Relaxed structures: Ag2Cu3NiSn2

One point defect at a time was put into Ag2Cu3NiSn2: Ag-on-Cu antisite (site 3 of 3); Ag vacancy (next to 2 Ag, 4 Cu, 2 Ni and 4 Sn). The perfect cell has 32 atoms. Its lattice was held, and the atoms relaxed.

Ag2Cu3NiSn2 (Pm), relaxed in r2SCAN+rVV10:
{"group": "Pm", "cell": {"a": 4.773, "b": 4.393, "c": 5.781, "beta": 90.05}, "sites": [["Ag", "1a", 0.692, 0, 0.4987], ["Ag", "1b", 0.8422, 0.5, 0.2335], ["Cu", "1a", 0.1852, 0, 0.2361], ["Cu", "1b", 0.3189, 0.5, 0.9953], ["Cu", "1b", 0.842, 0.5, 0.7647], ["Ni", "1a", 0.1601, 0, 0.7696], ["Sn", "1a", 0.6553, 0, 0.9783], ["Sn", "1b", 0.3043, 0.5, 0.5238]]}

A neutral Ag-on-Cu antisite (site 3 of 3) in Ag2Cu3NiSn2 (Pm), 32-atom cell, relaxed in r2SCAN:
32
Lattice="4.7953 4.4034 5.8241 -4.7953 4.4034 -5.8241 -4.8 4.4034 5.8283" pbc="T T T"
Ag -3.874 4.403 -4.368
Sn -3.313 6.666 -2.712
Ni -4.037 4.403 -1.352
Cu -5.558 6.587 -1.389
Sn -1.672 4.403 -0.132
Cu -3.284 6.604 -0.002
Cu -3.923 4.403 1.345
Ag -5.59 6.617 1.347
Cu -3.922 8.807 1.348
Ag -0.765 2.229 1.375
Cu 0.903 4.403 1.371
Ag -0.765 6.578 1.375
Ag -1.493 4.403 2.895
Ag -6.203 8.807 2.941
Ag -1.559 8.807 2.916
Sn -3.372 6.603 3.026
Sn -3.372 11.011 3.026
Sn 1.482 6.544 3.112
Ni -4.009 4.403 4.447
Cu -0.762 6.623 4.436
Ni 0.756 4.403 4.493
Cu -5.537 6.597 4.494
Ni -4.032 8.807 4.523
Cu -5.537 11.017 4.494
Sn -1.618 4.403 5.647
Sn 3.126 4.403 5.685
Cu -3.255 6.638 5.745
Sn -1.642 8.807 5.7
Cu -3.255 10.976 5.745
Cu 1.511 6.607 5.822
Ag -0.794 6.593 7.171
Ag -1.435 8.807 8.727

A neutral Ag-on-Cu antisite (site 3 of 3) in Ag2Cu3NiSn2 (Pm), 32-atom cell, relaxed in PBEsol:
32
Lattice="4.7672 4.384 5.7432 -4.7672 4.384 -5.7432 -4.7847 4.384 5.758" pbc="T T T"
Ag -3.867 4.384 -4.31
Sn -3.272 6.629 -2.691
Cu -5.522 6.56 -1.378
Ni -4.021 4.384 -1.338
Sn -1.668 4.384 -0.123
Cu -3.273 6.575 0.009
Cu -3.916 4.384 1.348
Ag -5.56 6.585 1.342
Cu -3.916 8.768 1.348
Ag -0.77 2.219 1.361
Cu 0.88 4.384 1.37
Ag -0.77 6.549 1.361
Ag -1.497 4.384 2.86
Ag -6.19 8.768 2.904
Ag -1.554 8.768 2.879
Sn -3.331 6.574 2.988
Sn -3.331 10.962 2.988
Sn 1.496 6.523 3.052
Ni -3.998 4.384 4.384
Ni 0.747 4.384 4.415
Cu -5.512 6.569 4.422
Cu -0.755 6.592 4.365
Cu -5.512 10.967 4.422
Ni -4.019 8.768 4.455
Sn -1.619 4.384 5.588
Sn 3.102 4.384 5.616
Sn -1.648 8.768 5.636
Cu -3.255 6.609 5.701
Cu -3.255 10.927 5.701
Cu 1.494 6.577 5.753
Ag -0.793 6.567 7.085
Ag -1.449 8.768 8.615

A neutral Ag-on-Cu antisite (site 3 of 3) in Ag2Cu3NiSn2 (Pm), 32-atom cell, relaxed in r2SCAN+rVV10:
32
Lattice="4.7705 4.3925 5.7785 -4.7705 4.3925 -5.7785 -4.7749 4.3925 5.7826" pbc="T T T"
Ag -3.859 4.393 -4.337
Sn -3.289 6.645 -2.697
Cu -5.532 6.571 -1.386
Ni -4.013 4.393 -1.348
Sn -1.66 4.393 -0.127
Cu -3.266 6.587 0.002
Cu -3.905 4.393 1.342
Ag -5.562 6.6 1.34
Cu -3.905 8.785 1.343
Ag -0.765 2.223 1.368
Cu 0.894 4.393 1.371
Ag -0.765 6.562 1.368
Ag -1.49 4.393 2.871
Ag -6.175 8.785 2.915
Ag -1.552 8.785 2.892
Sn -3.347 6.587 3.002
Sn -3.347 10.983 3.002
Sn 1.482 6.532 3.081
Ni -3.986 4.393 4.408
Ni 0.757 4.393 4.444
Cu -0.762 6.606 4.393
Cu -5.513 6.581 4.452
Ni -4.008 8.785 4.482
Cu -5.513 10.989 4.452
Sn -1.603 4.393 5.608
Sn 3.111 4.393 5.645
Cu -3.238 6.622 5.709
Sn -1.631 8.785 5.66
Cu -3.238 10.948 5.709
Cu 1.504 6.59 5.781
Ag -0.792 6.578 7.118
Ag -1.432 8.785 8.658

A neutral Ag vacancy (next to 2 Ag, 4 Cu, 2 Ni and 4 Sn) in Ag2Cu3NiSn2 (Pm), 32-atom cell, relaxed in r2SCAN:
31
Lattice="4.7953 4.4034 5.8241 -4.7953 4.4034 -5.8241 -4.8 4.4034 5.8283" pbc="T T T"
Cu -3.974 4.403 -4.591
Sn -3.337 6.474 -2.751
Cu -5.55 6.61 -1.296
Ni -4.103 4.403 -1.212
Sn -1.667 4.403 -0.428
Cu -3.332 6.603 0.024
Ag -0.779 2.265 1.293
Ag -0.779 6.542 1.293
Cu -3.873 8.807 1.347
Cu -3.868 4.403 1.413
Cu 0.891 4.403 1.419
Ag -5.639 6.738 1.534
Ag -1.457 4.403 2.912
Ag -1.405 8.807 2.906
Sn -3.294 6.634 3.031
Sn -3.294 10.979 3.031
Sn 1.458 6.736 3.073
Ni -3.996 4.403 4.394
Ni 0.788 4.403 4.446
Cu -5.509 6.581 4.402
Cu -5.509 11.033 4.402
Cu -0.755 6.601 4.528
Ni -3.99 8.807 4.511
Sn -1.639 4.403 5.716
Sn 3.147 4.403 5.67
Cu -3.257 6.594 5.791
Cu 1.463 6.607 5.848
Sn -1.646 8.807 5.774
Cu -3.257 11.02 5.791
Ag -0.844 6.472 7.359
Ag -1.513 8.807 8.715

A neutral Ag vacancy (next to 2 Ag, 4 Cu, 2 Ni and 4 Sn) in Ag2Cu3NiSn2 (Pm), 32-atom cell, relaxed in PBEsol:
31
Lattice="4.7672 4.384 5.7432 -4.7672 4.384 -5.7432 -4.7847 4.384 5.758" pbc="T T T"
Cu -3.969 4.384 -4.518
Sn -3.292 6.439 -2.726
Cu -5.517 6.584 -1.289
Ni -4.085 4.384 -1.195
Sn -1.648 4.384 -0.413
Cu -3.319 6.57 0.039
Ag -0.782 2.251 1.282
Ag -0.782 6.517 1.282
Cu -3.873 4.384 1.415
Cu 0.866 4.384 1.394
Cu -3.88 8.768 1.376
Ag -5.603 6.692 1.516
Ag -1.451 4.384 2.879
Ag -1.41 8.768 2.872
Sn -3.252 6.594 2.988
Sn 1.475 6.713 3.017
Sn -3.252 10.942 2.988
Ni -3.987 4.384 4.335
Cu -5.481 6.55 4.336
Cu -5.481 10.986 4.336
Ni 0.776 4.384 4.392
Ni -3.979 8.768 4.398
Cu -0.75 6.568 4.454
Sn 3.111 4.384 5.607
Sn -1.642 4.384 5.666
Cu -3.257 6.566 5.736
Sn -1.657 8.768 5.702
Cu -3.257 10.97 5.736
Cu 1.448 6.582 5.782
Ag -0.836 6.46 7.259
Ag -1.533 8.768 8.608

A neutral Ag vacancy (next to 2 Ag, 4 Cu, 2 Ni and 4 Sn) in Ag2Cu3NiSn2 (Pm), 32-atom cell, relaxed in r2SCAN+rVV10:
31
Lattice="4.7705 4.3925 5.7785 -4.7705 4.3925 -5.7785 -4.7749 4.3925 5.7826" pbc="T T T"
Cu -3.947 4.393 -4.531
Sn -3.308 6.46 -2.734
Cu -5.526 6.594 -1.299
Ni -4.078 4.393 -1.221
Sn -1.653 4.393 -0.419
Cu -3.314 6.587 0.025
Ag -0.777 2.257 1.289
Ag -0.777 6.528 1.289
Cu -3.855 4.393 1.399
Cu 0.883 4.393 1.409
Cu -3.862 8.785 1.355
Ag -5.608 6.717 1.52
Ag -1.454 4.393 2.886
Ag -1.409 8.785 2.881
Sn -3.273 6.611 3.007
Sn 1.462 6.718 3.044
Sn -3.273 10.959 3.007
Ni -3.976 4.393 4.368
Ni 0.787 4.393 4.404
Cu -5.488 6.565 4.363
Cu -5.488 11.005 4.363
Cu -0.755 6.583 4.48
Ni -3.97 8.785 4.453
Sn 3.131 4.393 5.635
Sn -1.626 4.393 5.679
Sn -1.635 8.785 5.728
Cu -3.241 6.579 5.753
Cu 1.457 6.59 5.804
Cu -3.241 10.992 5.753
Ag -0.837 6.46 7.298
Ag -1.503 8.785 8.647
